Relaxed structures: Ca2Ni2Zn

One point defect at a time was put into Ca2Ni2Zn: Ni vacancy; Ca-on-Zn antisite. The perfect cell has 40 atoms. Its lattice was held, and the atoms relaxed.

A neutral Ni vacancy in Ca2Ni2Zn (Immm), 40-atom cell, relaxed in r2SCAN:
{"group": "Fmm2", "cell": {"a": 16.479, "b": 17.504, "c": 10.491}, "sites": [["Ca", "8c", 0, 0.1506, 0.0058], ["Ca", "8c", 0, 0.1541, 0.4969], ["Ca", "16e", 0.1231, 0.0979, 0.7471], ["Ca", "16e", 0.1266, 0.0996, 0.2525], ["Ca", "16e", 0.2484, 0.1515, 0.9999], ["Ni", "4a", 0, 0, 0.1365], ["Ni", "4a", 0, 0, 0.3676], ["Ni", "4a", 0, 0, 0.5961], ["Ni", "8d", 0.2452, 0, 0.8708], ["Ni", "8d", 0.2486, 0, 0.6353], ["Ni", "16e", 0.1248, 0.2479, 0.8786], ["Ni", "16e", 0.1249, 0.2495, 0.6222], ["Zn", "8b", 0.25, 0.25, 0.2504], ["Zn", "8c", 0, 0.2468, 0.7507], ["Zn", "8d", 0.1258, 0, 0.0083], ["Zn", "8d", 0.1298, 0, 0.4962]]}

A neutral Ni vacancy in Ca2Ni2Zn (Immm), 40-atom cell, relaxed in PBEsol:
{"group": "Fmm2", "cell": {"a": 16.383, "b": 17.295, "c": 10.405}, "sites": [["Ca", "8c", 0, 0.1502, 0.005], ["Ca", "8c", 0, 0.1533, 0.4972], ["Ca", "16e", 0.1235, 0.0984, 0.7472], ["Ca", "16e", 0.1264, 0.0999, 0.2522], ["Ca", "16e", 0.2485, 0.1511, 0.9998], ["Ni", "4a", 0, 0, 0.1381], ["Ni", "4a", 0, 0, 0.3695], ["Ni", "4a", 0, 0, 0.6018], ["Ni", "8d", 0.2454, 0, 0.8704], ["Ni", "8d", 0.2491, 0, 0.6348], ["Ni", "16e", 0.1248, 0.248, 0.8796], ["Ni", "16e", 0.1249, 0.2496, 0.6206], ["Zn", "8b", 0.25, 0.25, 0.2501], ["Zn", "8c", 0, 0.2474, 0.7504], ["Zn", "8d", 0.1247, 0, 0.0071], ["Zn", "8d", 0.1292, 0, 0.4966]]}

A neutral Ni vacancy in Ca2Ni2Zn (Immm), 40-atom cell, relaxed in r2SCAN+rVV10:
{"group": "Fmm2", "cell": {"a": 16.423, "b": 17.397, "c": 10.446}, "sites": [["Ca", "8c", 0, 0.15, 0.0054], ["Ca", "8c", 0, 0.1538, 0.4969], ["Ca", "16e", 0.123, 0.098, 0.7473], ["Ca", "16e", 0.1266, 0.0999, 0.2524], ["Ca", "16e", 0.2485, 0.1512, 0.9999], ["Ni", "4a", 0, 0, 0.1369], ["Ni", "4a", 0, 0, 0.368], ["Ni", "4a", 0, 0, 0.5977], ["Ni", "8d", 0.2453, 0, 0.8708], ["Ni", "8d", 0.2487, 0, 0.6351], ["Ni", "16e", 0.1248, 0.2478, 0.8788], ["Ni", "16e", 0.1249, 0.2495, 0.6217], ["Zn", "8b", 0.25, 0.25, 0.2503], ["Zn", "8c", 0, 0.2469, 0.7506], ["Zn", "8d", 0.1255, 0, 0.008], ["Zn", "8d", 0.1296, 0, 0.4963]]}

A neutral Ca-on-Zn antisite in Ca2Ni2Zn (Immm), 40-atom cell, relaxed in r2SCAN:
{"group": "Fmmm", "cell": {"a": 10.491, "b": 16.479, "c": 17.504}, "sites": [["Ca", "4a", 0, 0, 0], ["Ca", "16j", 0.25, 0.25, 0.1003], ["Ca", "16m", 0, 0.1282, 0.3465], ["Ca", "16m", 0, 0.1304, 0.1532], ["Ca", "16n", 0.2367, 0, 0.3964], ["Ni", "16l", 0.1288, 0.25, 0.25], ["Ni", "16n", 0.116, 0, 0.2467], ["Ni", "16o", 0.1249, 0.1249, 0.5], ["Ni", "16o", 0.1499, 0.1343, 0], ["Zn", "4b", 0, 0, 0.5], ["Zn", "8h", 0, 0.2485, 0], ["Zn", "16k", 0.25, 0.1224, 0.25]]}

A neutral Ca-on-Zn antisite in Ca2Ni2Zn (Immm), 40-atom cell, relaxed in PBEsol:
{"group": "Fmmm", "cell": {"a": 10.405, "b": 16.383, "c": 17.295}, "sites": [["Ca", "4a", 0, 0, 0], ["Ca", "16j", 0.25, 0.25, 0.1007], ["Ca", "16m", 0, 0.1273, 0.3474], ["Ca", "16m", 0, 0.1298, 0.1525], ["Ca", "16n", 0.2378, 0, 0.3964], ["Ni", "16l", 0.1237, 0.25, 0.25], ["Ni", "16n", 0.1171, 0, 0.2471], ["Ni", "16o", 0.1263, 0.1245, 0.5], ["Ni", "16o", 0.1471, 0.1339, 0], ["Zn", "4b", 0, 0, 0.5], ["Zn", "8h", 0, 0.2495, 0], ["Zn", "16k", 0.25, 0.1236, 0.25]]}

A neutral Ca-on-Zn antisite in Ca2Ni2Zn (Immm), 40-atom cell, relaxed in r2SCAN+rVV10:
{"group": "Fmmm", "cell": {"a": 10.446, "b": 16.423, "c": 17.397}, "sites": [["Ca", "4a", 0, 0, 0], ["Ca", "16j", 0.25, 0.25, 0.1006], ["Ca", "16m", 0, 0.1278, 0.3469], ["Ca", "16m", 0, 0.1304, 0.1528], ["Ca", "16n", 0.2371, 0, 0.3962], ["Ni", "16l", 0.1272, 0.25, 0.25], ["Ni", "16n", 0.1162, 0, 0.2465], ["Ni", "16o", 0.1257, 0.1247, 0.5], ["Ni", "16o", 0.1487, 0.1344, 0], ["Zn", "4b", 0, 0, 0.5], ["Zn", "8h", 0, 0.2492, 0], ["Zn", "16k", 0.25, 0.1227, 0.25]]}
